Relaxed structures: MgZnO2

Films of MgZnO2 with (11-20) faces were cut to different thicknesses. Each has the bulk's composition, and bare surfaces. Indices refer to the conventional cell of the ordered crystal (R3m). On the cubic axes of the simpler crystal in which Mg and Zn aren't told apart, (11-20) is of the type {110}. The in-plane lattice was held at the bulk's, and all atoms relaxed.

The (11-20) surface of MgZnO2 (R3m), 4.8 Å film, relaxed in PBEsol (VASP):
24
Lattice="10.6713 0 0 -0.9784 5.5105 0 0 0 16.2313" pbc="T T F"
O 4.355 1.665 6.526
O 1.444 3.08 6.475
O 9.166 4.412 6.501
Mg 5.336 0.058 6.608
O 7.203 0.193 6.552
Mg 7.305 4.172 6.626
Zn 2.516 1.582 6.719
Zn -0.395 2.953 6.731
O 1.902 0.315 8.116
Mg 7.737 1.279 8.116
O 9.678 1.67 8.116
Mg 4.845 2.729 8.116
O 6.785 3.003 8.116
Zn 1.907 4.124 8.116
O 3.84 4.422 8.116
Zn 9.65 5.464 8.116
Zn 2.516 1.582 9.512
Zn -0.395 2.953 9.5
Mg 5.336 0.058 9.623
Mg 7.305 4.172 9.606
O 7.203 0.193 9.679
O 4.355 1.665 9.706
O 9.166 4.412 9.73
O 1.444 3.08 9.756

The (11-20) surface of MgZnO2 (R3m), 6.5 Å film, relaxed in PBEsol (VASP):
32
Lattice="10.6713 0 0 -0.9784 5.5105 0 0 0 17.8469" pbc="T T F"
O 7.206 0.208 6.547
O 4.351 1.678 6.531
O 1.443 3.086 6.486
O 9.172 4.395 6.488
Mg 5.339 0.08 6.606
Mg 7.31 4.192 6.653
Zn 2.516 1.593 6.77
Zn -0.387 2.946 6.817
Zn 9.671 5.478 8.018
O 1.913 0.325 8.125
Mg 7.74 1.31 8.06
O 9.679 1.668 8.141
Mg 4.836 2.744 8.093
O 6.781 3.03 8.118
Zn 1.933 4.139 8.068
O 3.866 4.458 8.111
O 7.27 0.274 9.729
O 4.355 1.702 9.736
O 1.424 3.08 9.722
O 9.189 4.423 9.706
Zn 2.422 1.384 9.779
Zn 10.16 2.723 9.829
Mg 7.251 4.065 9.787
Mg 4.347 5.499 9.754
Zn 0.102 0.191 11.03
Zn 2.027 4.348 11.077
Mg 7.799 1.437 11.194
Mg 4.849 2.835 11.241
O 6.717 2.963 11.3
O 3.861 4.433 11.316
O 1.933 0.331 11.361
O 9.661 1.64 11.359

The (11-20) surface of MgZnO2 (R3m), 8.1 Å film, relaxed in PBEsol (VASP):
40
Lattice="10.6713 0 0 -0.9784 5.5105 0 0 0 19.4626" pbc="T T F"
O 7.205 0.22 6.548
O 4.351 1.677 6.523
O 1.453 3.094 6.487
O 9.175 4.419 6.506
Mg 5.338 0.079 6.603
Mg 7.313 4.208 6.64
Zn 2.516 1.593 6.757
Zn -0.379 2.97 6.788
O 1.92 0.324 8.117
Mg 7.737 1.318 8.072
O 9.678 1.678 8.113
Mg 4.836 2.742 8.088
O 6.779 3.041 8.106
Zn 1.933 4.131 8.096
O 3.867 4.454 8.107
Zn 9.672 5.478 8.072
O 7.267 0.302 9.731
Zn 2.433 1.37 9.731
O 4.377 1.72 9.731
Zn 10.17 2.726 9.731
O 1.443 3.086 9.731
Mg 7.258 4.084 9.731
O 9.2 4.448 9.731
Mg 4.332 5.489 9.731
O 1.92 0.324 11.345
O 9.678 1.678 11.349
Mg 7.737 1.318 11.391
Mg 4.836 2.742 11.375
O 6.779 3.041 11.357
Zn 1.933 4.131 11.366
O 3.867 4.454 11.356
Zn 9.672 5.478 11.39
Zn 2.516 1.593 12.706
Zn -0.379 2.97 12.675
Mg 7.313 4.208 12.822
Mg 5.338 0.079 12.859
O 7.205 0.22 12.915
O 4.351 1.677 12.94
O 1.453 3.094 12.976
O 9.175 4.419 12.956
